ScZr2Zn6 (P6/mmm)

The starting structure is a calculated one from the Alexandria database (agm005615886).

Structure relaxed by r2SCAN in our DFT code. Also run on that structure: the hybrid HSE06 (our DFT code). Relaxed separately: PBEsol (our DFT code) and the machine-learned potential PET-OMat-S.

Computing times, on virtual CPUs of a shared AMD EPYC server
Method | k-points | One run
r2SCAN (our DFT code) | 5×5×11 | 29 s on 1 CPU
PBEsol (our DFT code) | 5×5×11 | 19 s on 1 CPU
LAK (VASP) | 5×5×11 | not given
TM (VASP) | 5×5×11 | not given
HSE06 (our DFT code) | 5×5×10 | 96 s on 6 CPUs
PET-OMat-S | n/a | under 1 s on 1 CPU
One run is the wall time to compute the 9-atom cell from scratch, at fixed geometry with those k-points, plus any analysis of its bands, orbitals and charges, which differs between methods.

HSE06 tends to make a metal's bands too wide and its moments too large, so a GGA is often nearer to measurement. The density of states is a broadened average over interpolated bands, and can be 20% or more from the value at the Fermi level itself.

The crystal is hexagonal (P6/mmm). Its primitive cell in fractional coordinates:
a, b, c = 7.439, 7.439, 3.2 Å; α, β, γ = 90°, 90°, 120°
Sc 0 0 0
Zn 0.3335 0 0.5
Zn 0.6665 0 0.5
Zn 0.3335 0.3335 0.5
Zn 0.6665 0.6665 0.5
Zn 0 0.3335 0.5
Zn 0 0.6665 0.5
Zr 0.3333 0.6667 0
Zr 0.6667 0.3333 0

Property | r2SCAN | HSE06 | PBEsol | PET-OMat-S
Formation energy (eV/atom) | −0.371 | n/a | −0.340 | −0.325
Volume per atom (Å³) | 17.04 | n/a | 16.61 | 17.46
Bulk modulus (GPa) | n/a | n/a | 106 | 93
Density of states at E_F (states/eV per atom) | 0.61 | 0.47 | 0.72 | n/a
Shear modulus (GPa) | n/a | n/a | 66 | 55
Debye temperature from elasticity (K) | n/a | n/a | 400 | 371
Highest phonon at Γ (cm⁻¹) | n/a | n/a | 241 | 236

It has no band gap in r2SCAN. It has none in HSE06 either.

At 0 K, PBEsol finds an imaginary vibration in a supercell of 144 atoms, which may only come from too few k-points, though PBEsol in the program GPAW finds no imaginary vibration at the zone centre.